Crystal record: HfMoB2 (Amm2)

This crystal was built from TaMoB2 (Amm2) by replacing Ta by Hf.

The geometry is from r2SCAN (our DFT code, 500 eV cutoff) under symmetry constraints. Values from PBEsol (our DFT code) follow a separate relaxation.

Computing times, on virtual CPUs of a shared AMD EPYC server
Method | k-points | One run
r2SCAN (our DFT code) | 12×12×12 | 88 s on 1 CPU
PBEsol (our DFT code) | 12×12×12 | 59 s on 1 CPU
OFR2 (VASP) | 12×12×12 | not given
r2SCAN+SOC (our DFT code) | 12×12×12 | 2.4 min on 1 CPU
HSE06 (our DFT code) | 10×10×10 | 52 s on 4 CPUs
HSE03 (our DFT code) | 10×10×10 | 50 s on 4 CPUs
PBEsol+DMFT (w2dynamics) | 14×16×16 | not given
One run is the wall time to compute the 4-atom cell from scratch, at fixed geometry with those k-points, plus any analysis of its bands, orbitals and charges, which differs between methods. DMFT's k-points and times are for primitive cells, which can have fewer atoms, and one run covers its bands and all the iterations of its loop.

The plasma energy is the unscreened one, from the bands' slopes on the Fermi surface, which was sampled on a fine grid of its own, and not on the k-mesh. It is not the plasmon's energy, which is shifted by transitions between bands. Among metals that have been measured, Drude fits to optical data mostly come within 10% of such values for simple and noble metals. They are up to about 40% lower for transition metals and their compounds, and lower still for strongly correlated ones. The mean over directions is a root mean square. Spin-orbit coupling can matter with Hf: in tests on metals with 5d elements, it lowered the plasma energy by 5% typically and 17% at most. The resistivity is only the part that phonons cause in a perfect, ordered crystal, by the Boltzmann equation with harmonic phonons and no thermal expansion. In tests, half of 74 compounds measured 1.1 to 2 times r2SCAN's value, or 1.2 to 2.1 times PBEsol's, in part from their defects. A quarter measured more, carbides often several times as much, and a few about a third less than was computed. Spin-orbit coupling is left out, and can matter with Hf: in tests with Ta, W, Re, Ir and Pt, leaving it out put the resistivity 4 to 36% low. The mean over directions is the inverse of the mean conductivity, and is near a polycrystal's value.

data_HfMoB2
_symmetry_space_group_name_H-M 'Amm2'
_symmetry_Int_Tables_number 38
_cell_length_a 3.162
_cell_length_b 3.264
_cell_length_c 8.836
_cell_angle_alpha 90
_cell_angle_beta 90
_cell_angle_gamma 90
loop_
_atom_site_label
_atom_site_fract_x
_atom_site_fract_y
_atom_site_fract_z
B1 0 0 0.2942
B2 0.5 0 0.4035
Mo1 0.5 0 0.7141
Hf1 0 0 0.0042

Property | Method and value
Formation energy (eV/atom) | r2SCAN gives −0.768, PBEsol gives −0.777
Volume per atom (Å³) | r2SCAN gives 11.40, PBEsol gives 11.22
Resistivity from phonons at 300 K (mean over directions), in μΩ cm | r2SCAN gives 16.4, PBEsol gives 15.8
Drude plasma energy (mean over directions), in eV | r2SCAN gives 2.68, PBEsol gives 2.76

It has no band gap in r2SCAN, and the states at the Fermi level are mainly Mo d and Hf d. It has none in HSE06 or HSE03 either. Dynamical mean-field theory (PBEsol+DMFT in w2dynamics; U = 3.2 eV and J = 0.53 eV on Mo d) describes the paramagnet at 600 K. Such results depend on U and J. The paramagnet is a Fermi liquid. It has a mass enhancement of 1.1 and no large unscreened d moment.

At 0 K, r2SCAN finds no imaginary vibration in a supercell of 256 atoms.